Computed properties of MgSnBi2 (P4/mmm)

This crystal was built from CdSnBi2 (P4/mmm) by replacing Cd by Mg.

We optimised the atoms and lattice with plane-wave r2SCAN in VASP, keeping the symmetry. We then ran the hybrid HSE06 (VASP) on the result. For comparison we relaxed it with PBEsol (GPAW) and the machine-learned potential PET-OMat-S.

Computing times, on virtual CPUs of a shared Intel Xeon server
Method | k-points | One run
r2SCAN (VASP) | 9×9×5 | not given
r2SCAN (GPAW) | 9×9×5 | 3.4 min on 2 CPUs
PBEsol (GPAW) | 9×9×5 | 81 s on 2 CPUs
LAK (VASP) | 9×9×5 | not given
MN15-L (VASP) | 9×9×5 | not given
HSE06 (VASP) | 10×10×6 | not given
PET-OMat-S | n/a | under 1 s on 1 CPU
One run is the wall time to compute the 4-atom cell from scratch, at fixed geometry with those k-points, plus any analysis of its bands, orbitals and charges, which differs between methods. HSE06 (VASP) takes its exact exchange from every second k-point along each axis.

A machine-learned potential finds that this structure, once disturbed, distorts and gains at least 25 meV per atom. In a related crystal, the density of states at E_F and mean Fermi velocity still moved on a denser k-mesh. The Fermi velocity is from interpolated bands, which at times puts it 10 to 20% too low. HSE06 tends to make a metal's bands too wide and its moments too large, so a GGA is often nearer to measurement. The density of states is a broadened average over interpolated bands, and can be 20% or more from the value at the Fermi level itself.

The crystal is tetragonal (P4/mmm). Its primitive cell in POSCAR format:
MgSnBi2
1.0
4.0976 0 0
0 4.0976 0
0 0 6.7343
Mg Sn Bi
1 1 2
Direct
0 0 0
0 0 0.5
0.5 0.5 0.2329
0.5 0.5 0.7671

Property | Method and value
Formation energy (eV/atom) | r2SCAN gives 0.090, PBEsol gives −0.034, PET-OMat-S gives 0.026
Volume per atom (Å³) | r2SCAN gives 28.27, PBEsol gives 27.23, PET-OMat-S gives 28.62
Bulk modulus (GPa) | PET-OMat-S gives 45
Density of states at E_F (states/eV per atom) | r2SCAN gives 0.48, HSE06 gives 0.42, PBEsol gives 0.53
Mean Fermi velocity (10⁵ m/s) | r2SCAN gives 8.0, HSE06 gives 9.9, PBEsol gives 7.8

It has no band gap in r2SCAN. It has none in HSE06 either.

At 0 K, PET-OMat-S finds it unstable, with imaginary vibration in a supercell of 16 atoms (down to 33i cm⁻¹). In r2SCAN it is unstable against its elements.